Relaxed structures: Al10Sb5PAs4

One point defect at a time was put into Al10Sb5PAs4: Al vacancy (site 4 of 10); P-on-As antisite (site 4 of 4); Al interstitial. The perfect cell has 40 atoms. Its lattice was held, and the atoms relaxed.

A neutral Al vacancy (site 4 of 10) in Al10Sb5PAs4 (P1), 40-atom cell, relaxed in PBEsol (VASP):
39
Lattice="8.3509 0.0003 -0.0005 -2.0872 10.4204 -2.9454 -0.0007 0.0005 11.7841" pbc="T T T"
Sb 3.937 10.341 -1.665
Sb 0.327 10.39 -1.741
Sb -0.003 6.233 -1.46
P 4.167 6.316 -1.474
Al 4.171 4.255 -0.234
Al -0.017 3.996 -0.05
Al 4.171 8.233 0.001
Al 0.037 8.4 0.061
As 6.277 8.406 1.427
Sb 2.117 4.224 1.494
Sb 6.209 4.227 1.519
As 2.099 8.327 1.454
Al 2.091 10.373 2.852
Al 2.14 2.01 2.955
Al 6.254 1.993 2.979
Al 1.92 6.409 3.006
Al 6.418 6.461 2.989
As 0.024 2.076 4.343
As 4.183 1.981 4.382
P -0.009 6.27 4.443
Sb 4.162 6.289 4.444
Sb 0.002 10.326 4.474
Al 0.008 4.193 5.694
Al 0.002 0.038 5.786
Al 4.183 3.997 5.797
Al 0.039 8.125 6.014
Al 4.083 8.357 6.143
Sb 6.26 0.003 7.409
Sb 2.085 4.176 7.384
Sb 6.277 4.203 7.382
As 6.253 8.332 7.355
As 2.021 8.453 7.525
Al -2.066 10.377 8.761
Al 2.232 6.414 8.861
Al 6.107 6.407 8.885
Al 2.154 2.046 9.031
Al 6.184 2.102 9.036
As -0.009 2.002 10.302
As 4.166 2.042 10.488

A neutral P-on-As antisite (site 4 of 4) in Al10Sb5PAs4 (P1), 40-atom cell, relaxed in PBEsol (VASP):
40
Lattice="8.3509 0.0003 -0.0005 -2.0872 10.4204 -2.9454 -0.0007 0.0005 11.7841" pbc="T T T"
Sb -0.002 6.234 -1.471
P 4.173 6.258 -1.464
Sb 4.166 10.329 -1.482
Al 4.173 4.187 -0.2
Al 0.003 3.985 -0.077
Al 4.174 8.135 0.054
Al 0.004 8.319 0.134
Sb 2.1 0.001 1.465
Sb 2.105 4.222 1.465
Sb 6.247 4.208 1.465
As 2.096 8.319 1.467
As 6.257 8.383 1.476
Al 2.097 10.374 2.829
Al 2.092 2.109 3.047
Al 6.259 2.064 3.034
Al 1.939 6.39 2.994
Al 6.407 6.412 2.981
As 4.177 1.991 4.396
As -0.002 2.133 4.412
Sb 4.176 6.234 4.416
P -0.004 6.264 4.423
Sb 0.009 10.344 4.441
Al -0.002 4.237 5.749
Al -0.007 0.055 5.785
Al 4.178 3.992 5.815
Al 0.003 8.138 5.945
Al 4.174 8.31 6.033
Sb 6.255 0.003 7.388
Sb 2.091 4.223 7.388
Sb 6.261 4.224 7.387
As 6.273 8.321 7.356
As 2.079 8.391 7.367
Al -2.078 10.38 8.717
Al 2.235 6.434 8.889
Al 6.109 6.403 8.893
Al 2.133 2.077 8.966
Al 6.216 2.112 8.979
As 0 1.993 10.28
P 4.173 2.134 10.298
Al 4.169 0.104 11.618

A neutral Al interstitial in Al10Sb5PAs4 (P1), 40-atom cell, relaxed in PBEsol (VASP):
41
Lattice="8.3509 0.0003 -0.0005 -2.0872 10.4204 -2.9454 -0.0007 0.0005 11.7841" pbc="T T T"
Sb -0.001 6.253 -1.482
P 4.178 6.385 -1.518
Sb 4.177 10.344 -1.476
Sb -0.019 10.408 -1.463
Al 4.184 4.38 -0.238
Al 0.013 3.985 -0.128
Al 4.175 8.165 0.085
Al 0.005 8.304 0.169
Al 4.17 2.11 1.428
Sb 2.083 4.243 1.481
Sb 6.289 4.233 1.472
As 2.098 8.315 1.47
As 6.257 8.386 1.471
Al 2.096 10.376 2.808
Al 1.939 6.42 3.029
Al 6.417 6.44 2.988
Al 1.968 2.115 3.141
Al 6.374 2.081 3.113
As 4.176 1.999 4.355
Sb 4.189 6.23 4.4
P -0.009 6.26 4.41
Sb 0.028 10.317 4.434
Sb 4.147 10.416 4.444
As -0.009 2.137 4.579
Al 8.343 0.002 5.834
Al 4.18 3.997 5.799
Al -0.007 4.298 5.796
Al -0.015 8.116 5.92
Al 4.189 8.298 6.019
As 2.072 8.253 7.282
As 6.278 8.335 7.33
Sb 2.102 4.196 7.383
Sb 6.245 4.244 7.395
Al 2.068 10.308 8.611
Al 6.264 10.385 8.68
Al 2.089 2.047 8.935
Al 2.232 6.39 8.873
Al 6.118 6.438 8.874
Al 6.263 2.115 8.956
As 0.003 1.99 10.262
As 4.172 2.131 10.337
